Monoclinic Cd4ZnHg3Se8 from first principles

This crystal was derived from CdHgTe2 (Pmn21; itself made from CdTe by substitution) by replacing Te by Se, then replacing 25% of the Hg by Zn in an ordered pattern.

The geometry is from PBE (420 eV cutoff) under symmetry constraints. Single-point runs followed with the hybrid HSE06. Values from the machine-learned potential PET-MAD-S 1.6 follow a separate relaxation.

Computing times, on virtual CPUs of a shared Intel Xeon (Granite Rapids) server
Method | k-points | One run
PBE | 3×3×3 | 4.3 min on 1 CPU
r2SCAN | 3×3×3 | 2.4 min on 4 CPUs
HSE06 | 2×2×2 | 8.5 min on 2 CPUs
PET-MAD-S 1.6 | n/a | under 1 s on 1 CPU
One run is the wall time to compute the 16-atom cell from scratch, at fixed geometry with those k-points, plus any analysis of its bands, orbitals and charges, which differs between methods.

Spin-orbit coupling is left out of the properties listed below, though the crystal holds Hg.

The crystal is monoclinic, Cm (No. 8), with a = 12.325 Å, b = 8.719 Å, c = 8.709 Å, β = 90.0°. Its sites are Cd 4b (0.2498, 0.249, 0.370), 2a (0.0002, 0, 0.623), 2a (0.4986, 0, 0.624); Se 2a (0.1200, 0, 0.361), 2a (0.6265, 0, 0.377), 4b (0.3832, 0.265, 0.127), 2a (0.1175, 0, 0.888), 2a (0.6235, 0, 0.874), 4b (0.3737, 0.249, 0.623); Zn 2a (0.0017, 0, 0.126); Hg 2a (0.4985, 0, 0.127), 4b (0.2500, 0.248, 0.880). Zn has 4 Se at 2.52 Å; Cd has 4 Se at 2.66 to 2.72 Å; Hg has 4 Se at 2.69 to 2.71 Å.

Property | PBE | HSE06 | PET-MAD-S 1.6
Band gap (eV) | 0.00 | 0.80 | n/a
Formation energy (eV/atom) | −0.473 | n/a | −0.581
Volume per atom (Å³) | 29.25 | n/a | 28.34
Bulk modulus (GPa) | n/a | n/a | 49

It has no band gap in PBE.

At 0 K, PET-MAD-S 1.6 finds no imaginary vibration at the zone centre. Its PBE energy of mixing from CdHgSe2 and CdZnSe2 in the Pmn21 structure is +4 meV/atom.